Magnetic moments of YCoAs (P63/mmc)

The starting structure is that of YPtAs (P63/mmc), with Pt replaced by Co.

Method
VASP relaxed the atoms and the lattice in PBE, with PBE PAW potentials (Co, As, Y_sv), a 520 eV cutoff, Gaussian smearing of 0.1 eV and 8×8×2 k-points along the computed cell's own vectors. The spins are collinear and spin–orbit coupling is left out, so no moment has an orbital part. An atom's moment is the part within a sphere round it, so the atoms' moments needn't add up to the cell's. In a test, a search of spin orders like the one below ended with antiparallel spins for three in four known antiferromagnets, and with parallel ones for seven in eight ferromagnets.

Computing times, on virtual CPUs of a shared Intel Xeon server
Method | k-points | Work | Runs | Total CPU time
PBE (VASP) | 8×8×2 | 1 cell of 12 atoms, relaxed | 7 | 9.6 h
A total includes any relaxation, mostly from another method's geometry, and further runs for band edges, spin states, other properties or references, whose cells and meshes can differ.

The PBE formation energy is against the pure elements, each relaxed by the same method, and has no fitted corrections. In a test on known compounds, such values lay typically 0.05 eV per atom from measured enthalpies, and over 0.18 in one case of ten. It doesn't show whether the crystal is stable against other compounds.

Structure
The crystal is hexagonal, P63/mmc (No. 194), with a = 4.012 Å, c = 15.806 Å. These and the sites are of the conventional cell, and the computed one has 12 atoms.

Element | Site | Position | Spin moment in PBE (μB)
Co | 4f | 1/3, 2/3, 0.1289 | 0.01
As | 4f | 2/3, 1/3, 0.1236 | 0.00
Y | 2a | 0, 0, 0 | 0.00
Y | 2b | 0, 0, 1/4 | 0.00

Results
Net spin moment of the 12-atom cell: PBE gives 0.01 μB
Formation energy: PBE gives −0.867 eV/atom
Volume: PBE gives 18.36 Å³ per atom

In PBE the state given has no atom with a moment of 0.1 μB or more, and no gap or one of under 0.1 eV. Its spins started with sizes of 2.5 μB on Co. The crystal was first relaxed from a start with parallel spins, and two other patterns of signs were then tried at that geometry. The first state is the one given. The nearest other had antiparallel spins that cancel, and lay 6 meV per atom of Co above it. So small a difference leaves the true order open. The relaxation kept the symmetry of the atoms and their starting spins. Any distortions of under 0.02 Å were then averaged out.